Computed properties of Al2Ga3NP4 (C2)

This crystal was built from Al5NP4 (I-4; itself made from AlP by substitution) by replacing 60% of the Al by Ga in an ordered pattern.

We optimised the atoms and lattice with plane-wave HSE06 in VASP, keeping the symmetry. For comparison we relaxed it with r2SCAN (VASP).

Computing times, on virtual CPUs of a shared AMD EPYC server
Method | k-points | One run
HSE06 (VASP) | 3×3×3 | 13 min on 16 CPUs
r2SCAN (VASP) | 5×5×5 | 3.6 min on 4 CPUs
r2SCAN+D4 (VASP) | 5×5×5 | 11 min on 1 CPU
TASK (VASP) | 5×5×5 | 37 min on 1 CPU
PBE0 (VASP) | 3×3×3 | 4.9 min on 16 CPUs
One run is the wall time to compute the 10-atom cell from scratch, at fixed geometry with those k-points, plus any analysis of its bands, orbitals and charges, which differs between methods. Semilocal runs correct the energies, forces and stresses of HSE06 (VASP) for a coarse k-mesh, and a single run's time leaves them out.

The formation energy's elemental references include orthorhombic P. The HSE06 k-mesh is coarse, which can put its gap about 0.05 eV off.

The crystal is monoclinic (C2). Its primitive cell in JSON:
{"lattice_angstrom": [[-4.1499, 4.1392, 2.6228], [4.1499, -4.1392, 2.6228], [4.1453, 4.1346, -2.6228]], "species": ["N", "Al", "Al", "Ga", "Ga", "Ga", "P", "P", "P", "P"], "fractional": [[0.5076, 0.5076, 0.0], [0.5359, 0.6228, 0.7408], [0.882, 0.7951, 0.2592], [0.3742, 0.1061, 0.9082], [0.198, 0.466, 0.0918], [0.7529, 0.2529, 0.5], [0.2894, 0.8983, 0.1905], [0.1062, 0.2915, 0.3953], [0.8962, 0.7108, 0.6047], [0.7078, 0.0988, 0.8095]]}

At 0 K, the machine-learned potential MACE-MPA-0+D3(BJ) finds no imaginary vibration in a supercell of 80 atoms. Its HSE06 energy of mixing from Al5NP4 and Ga5NP4 in the I-4 structure is −15 meV/atom.

Method | Band gap (eV) | Formation energy (eV/atom) | Volume per atom (Å³)
HSE06 | 2.26 | −0.599 | 18.00
r2SCAN | 1.85 | −0.634 | 17.99

In HSE06 the gap is indirect; the valence edge is mainly P p. The tight-binding model GFN1-xTB disagrees on the volume per atom, giving 19.86 Å³. PBE0 typically makes a semiconductor's gap 0.5 eV too wide. The hybrid PBE0 in the program VASP disagrees on the band gap, giving 2.95 eV.